Computed properties of YHf3Si4 (Pm)

YHf3Si4 was derived from LaHf3Si4 (Pm; itself made from HfSi by substitution) by replacing La by Y.

Method
Structure relaxed by r2SCAN in the program VASP. Relaxed separately: the machine-learned potential PET-OMat-S.

Computing times, on virtual CPUs of a shared server
Method | k-points | One run
r2SCAN (VASP) | 6×9×5 | 2.7 min on 4 CPUs
revTPSS (VASP) | 6×9×5 | 5.1 min on 2 CPUs
PET-OMat-S | n/a | under 1 s on 1 CPU
One run is the wall time to compute the 8-atom cell from scratch, at fixed geometry with those k-points, plus any analysis of its bands, orbitals and charges, which differs between methods.

The density of states is a broadened average over interpolated bands, and can be 20% or more from the value at the Fermi level itself.

Properties
Formation energy (eV/atom): r2SCAN gives −0.808, PET-OMat-S gives −0.782
Volume per atom (Å³): r2SCAN gives 17.93, PET-OMat-S gives 18.14
Bulk modulus (GPa): PET-OMat-S gives 132
Density of states at E_F (states/eV per atom): r2SCAN gives 0.38

It has no band gap in r2SCAN, and the states at the Fermi level are mainly Hf d.

Stability
At 0 K, PET-OMat-S finds no imaginary vibration in a supercell of 32 atoms.

Structure
The crystal is monoclinic (Pm). Its primitive cell in fractional coordinates:
a, b, c = 5.35, 3.76, 7.131 Å; α, β, γ = 90°, 90.85°, 90°
Si 0.8579 0.5 0.5462
Si 0.136 0 0.47
Si 0.3671 0 0.9489
Si 0.6367 0.5 0.0361
Y 0.1255 0.5 0.1763
Hf 0.3808 0.5 0.6763
Hf 0.6219 0 0.3287
Hf 0.8741 0 0.8175